Relaxed structures: Mg3HgZn4Te8

In Mg3HgZn4Te8, one Zn atom in 12 (site 1 of 4) was replaced by Cu or In. All runs used one cell of 48 atoms, in which the atoms and the lattice relaxed.

Mg3HgZn4Te8 (P3m1), relaxed in r2SCAN+D3(BJ)-ATM:
{"group": "P3m1", "cell": {"a": 4.419, "c": 29.241}, "sites": [["Hg", "1a", 0, 0, 0.3757], ["Mg", "1a", 0, 0, 0.6282], ["Mg", "1b", "1/3", "2/3", 0.2458], ["Mg", "1b", "1/3", "2/3", 0.9965], ["Te", "1a", 0, 0, 0.031], ["Te", "1a", 0, 0, 0.2799], ["Te", "1a", 0, 0, 0.5326], ["Te", "1a", 0, 0, 0.7816], ["Te", "1b", "1/3", "2/3", 0.1502], ["Te", "1b", "1/3", "2/3", 0.414], ["Te", "1b", "1/3", "2/3", 0.6627], ["Te", "1b", "1/3", "2/3", 0.901], ["Zn", "1a", 0, 0, 0.1214], ["Zn", "1a", 0, 0, 0.8721], ["Zn", "1b", "1/3", "2/3", 0.5042], ["Zn", "1b", "1/3", "2/3", 0.7532]]}

Cu substituting for Zn (site 1 of 4) in Mg3HgZn4Te8 (P3m1), 1 in 12, spin-polarized, relaxed in r2SCAN:
{"group": "P31m", "cell": {"a": 7.673, "c": 29.36}, "sites": [["Cu", "1a", 0, 0, 0.1264], ["Hg", "1a", 0, 0, 0.6248], ["Hg", "2b", "1/3", "2/3", 0.625], ["Mg", "1a", 0, 0, 0.3707], ["Mg", "2b", "1/3", "2/3", 0.3703], ["Mg", "3c", 0, 0.6667, 0.7553], ["Mg", "3c", 0, 0.667, 0.0052], ["Te", "1a", 0, 0, 0.2156], ["Te", "1a", 0, 0, 0.467], ["Te", "1a", 0, 0, 0.7203], ["Te", "1a", 0, 0, 0.9696], ["Te", "2b", "1/3", "2/3", 0.218], ["Te", "2b", "1/3", "2/3", 0.4668], ["Te", "2b", "1/3", "2/3", 0.7204], ["Te", "2b", "1/3", "2/3", 0.9698], ["Te", "3c", 0, 0.6665, 0.5858], ["Te", "3c", 0, 0.6666, 0.8504], ["Te", "3c", 0, 0.6672, 0.3365], ["Te", "3c", 0, 0.6723, 0.1003], ["Zn", "1a", 0, 0, 0.8799], ["Zn", "2b", "1/3", "2/3", 0.1268], ["Zn", "2b", "1/3", "2/3", 0.88], ["Zn", "3c", 0, 0.6665, 0.495], ["Zn", "3c", 0, 0.6702, 0.2453]]}

Cu substituting for Zn (site 1 of 4) in Mg3HgZn4Te8 (P3m1), 1 in 12, spin-polarized, relaxed in PBEsol:
{"group": "P31m", "cell": {"a": 7.609, "c": 29.201}, "sites": [["Cu", "1a", 0, 0, 0.1266], ["Hg", "1a", 0, 0, 0.6246], ["Hg", "2b", "1/3", "2/3", 0.6246], ["Mg", "1a", 0, 0, 0.3708], ["Mg", "2b", "1/3", "2/3", 0.3705], ["Mg", "3c", 0, 0.6667, 0.7555], ["Mg", "3c", 0, 0.6669, 0.0059], ["Te", "1a", 0, 0, 0.2151], ["Te", "1a", 0, 0, 0.4674], ["Te", "1a", 0, 0, 0.7195], ["Te", "1a", 0, 0, 0.9693], ["Te", "2b", "1/3", "2/3", 0.2179], ["Te", "2b", "1/3", "2/3", 0.4672], ["Te", "2b", "1/3", "2/3", 0.7195], ["Te", "2b", "1/3", "2/3", 0.9695], ["Te", "3c", 0, 0.6666, 0.5857], ["Te", "3c", 0, 0.6666, 0.8507], ["Te", "3c", 0, 0.6672, 0.3359], ["Te", "3c", 0, 0.674, 0.1011], ["Zn", "1a", 0, 0, 0.88], ["Zn", "2b", "1/3", "2/3", 0.1268], ["Zn", "2b", "1/3", "2/3", 0.88], ["Zn", "3c", 0, 0.6665, 0.4951], ["Zn", "3c", 0, 0.6707, 0.2449]]}

Cu substituting for Zn (site 1 of 4) in Mg3HgZn4Te8 (P3m1), 1 in 12, spin-polarized, relaxed in r2SCAN+D3(BJ)-ATM:
{"group": "P31m", "cell": {"a": 7.631, "c": 29.238}, "sites": [["Cu", "1a", 0, 0, 0.1264], ["Hg", "1a", 0, 0, 0.625], ["Hg", "2b", "1/3", "2/3", 0.6251], ["Mg", "1a", 0, 0, 0.3707], ["Mg", "2b", "1/3", "2/3", 0.3704], ["Mg", "3c", 0, 0.6667, 0.7554], ["Mg", "3c", 0, 0.667, 0.0054], ["Te", "1a", 0, 0, 0.2155], ["Te", "1a", 0, 0, 0.4669], ["Te", "1a", 0, 0, 0.7203], ["Te", "1a", 0, 0, 0.9696], ["Te", "2b", "1/3", "2/3", 0.2179], ["Te", "2b", "1/3", "2/3", 0.4667], ["Te", "2b", "1/3", "2/3", 0.7203], ["Te", "2b", "1/3", "2/3", 0.9699], ["Te", "3c", 0, 0.6665, 0.5856], ["Te", "3c", 0, 0.6666, 0.8504], ["Te", "3c", 0, 0.6672, 0.3364], ["Te", "3c", 0, 0.6724, 0.1004], ["Zn", "1a", 0, 0, 0.88], ["Zn", "2b", "1/3", "2/3", 0.1268], ["Zn", "2b", "1/3", "2/3", 0.88], ["Zn", "3c", 0, 0.6665, 0.4949], ["Zn", "3c", 0, 0.6703, 0.2452]]}

In substituting for Zn (site 1 of 4) in Mg3HgZn4Te8 (P3m1), 1 in 12, relaxed in r2SCAN:
{"group": "P31m", "cell": {"a": 7.759, "c": 29.354}, "sites": [["Hg", "1a", 0, 0, 0.6232], ["Hg", "2b", "1/3", "2/3", 0.6239], ["In", "1a", 0, 0, 0.1239], ["Mg", "1a", 0, 0, 0.3726], ["Mg", "2b", "1/3", "2/3", 0.3733], ["Mg", "3c", 0, 0.6619, 0.0007], ["Mg", "3c", 0, 0.6676, 0.753], ["Te", "1a", 0, 0, 0.2233], ["Te", "1a", 0, 0, 0.4682], ["Te", "1a", 0, 0, 0.7198], ["Te", "1a", 0, 0, 0.9703], ["Te", "2b", "1/3", "2/3", 0.22], ["Te", "2b", "1/3", "2/3", 0.4686], ["Te", "2b", "1/3", "2/3", 0.7204], ["Te", "2b", "1/3", "2/3", 0.9669], ["Te", "3c", 0, 0.6346, 0.0968], ["Te", "3c", 0, 0.6656, 0.339], ["Te", "3c", 0, 0.6663, 0.5868], ["Te", "3c", 0, 0.6682, 0.8491], ["Zn", "1a", 0, 0, 0.8784], ["Zn", "2b", "1/3", "2/3", 0.1301], ["Zn", "2b", "1/3", "2/3", 0.8761], ["Zn", "3c", 0, 0.6635, 0.2487], ["Zn", "3c", 0, 0.6669, 0.4964]]}

In substituting for Zn (site 1 of 4) in Mg3HgZn4Te8 (P3m1), 1 in 12, relaxed in PBEsol:
{"group": "P31m", "cell": {"a": 7.702, "c": 29.157}, "sites": [["Hg", "1a", 0, 0, 0.6228], ["Hg", "2b", "1/3", "2/3", 0.6235], ["In", "1a", 0, 0, 0.1238], ["Mg", "1a", 0, 0, 0.3728], ["Mg", "2b", "1/3", "2/3", 0.3735], ["Mg", "3c", 0, 0.6619, 0.0011], ["Mg", "3c", 0, 0.6678, 0.753], ["Te", "1a", 0, 0, 0.2234], ["Te", "1a", 0, 0, 0.4688], ["Te", "1a", 0, 0, 0.7189], ["Te", "1a", 0, 0, 0.9699], ["Te", "2b", "1/3", "2/3", 0.2204], ["Te", "2b", "1/3", "2/3", 0.4692], ["Te", "2b", "1/3", "2/3", 0.7197], ["Te", "2b", "1/3", "2/3", 0.9665], ["Te", "3c", 0, 0.6343, 0.0973], ["Te", "3c", 0, 0.6657, 0.3386], ["Te", "3c", 0, 0.6662, 0.5868], ["Te", "3c", 0, 0.6683, 0.8494], ["Zn", "1a", 0, 0, 0.8783], ["Zn", "2b", "1/3", "2/3", 0.1306], ["Zn", "2b", "1/3", "2/3", 0.8758], ["Zn", "3c", 0, 0.6639, 0.2483], ["Zn", "3c", 0, 0.6669, 0.4964]]}

In substituting for Zn (site 1 of 4) in Mg3HgZn4Te8 (P3m1), 1 in 12, relaxed in r2SCAN+D3(BJ)-ATM:
{"group": "P31m", "cell": {"a": 7.719, "c": 29.219}, "sites": [["Hg", "1a", 0, 0, 0.6232], ["Hg", "2b", "1/3", "2/3", 0.6241], ["In", "1a", 0, 0, 0.1233], ["Mg", "1a", 0, 0, 0.3727], ["Mg", "2b", "1/3", "2/3", 0.3732], ["Mg", "3c", 0, 0.6617, 0.0009], ["Mg", "3c", 0, 0.6678, 0.7532], ["Te", "1a", 0, 0, 0.2229], ["Te", "1a", 0, 0, 0.4682], ["Te", "1a", 0, 0, 0.7198], ["Te", "1a", 0, 0, 0.9705], ["Te", "2b", "1/3", "2/3", 0.2201], ["Te", "2b", "1/3", "2/3", 0.4685], ["Te", "2b", "1/3", "2/3", 0.7206], ["Te", "2b", "1/3", "2/3", 0.9668], ["Te", "3c", 0, 0.6342, 0.0968], ["Te", "3c", 0, 0.6658, 0.3389], ["Te", "3c", 0, 0.6661, 0.5867], ["Te", "3c", 0, 0.6684, 0.8492], ["Zn", "1a", 0, 0, 0.8786], ["Zn", "2b", "1/3", "2/3", 0.1303], ["Zn", "2b", "1/3", "2/3", 0.876], ["Zn", "3c", 0, 0.664, 0.2485], ["Zn", "3c", 0, 0.6668, 0.4963]]}
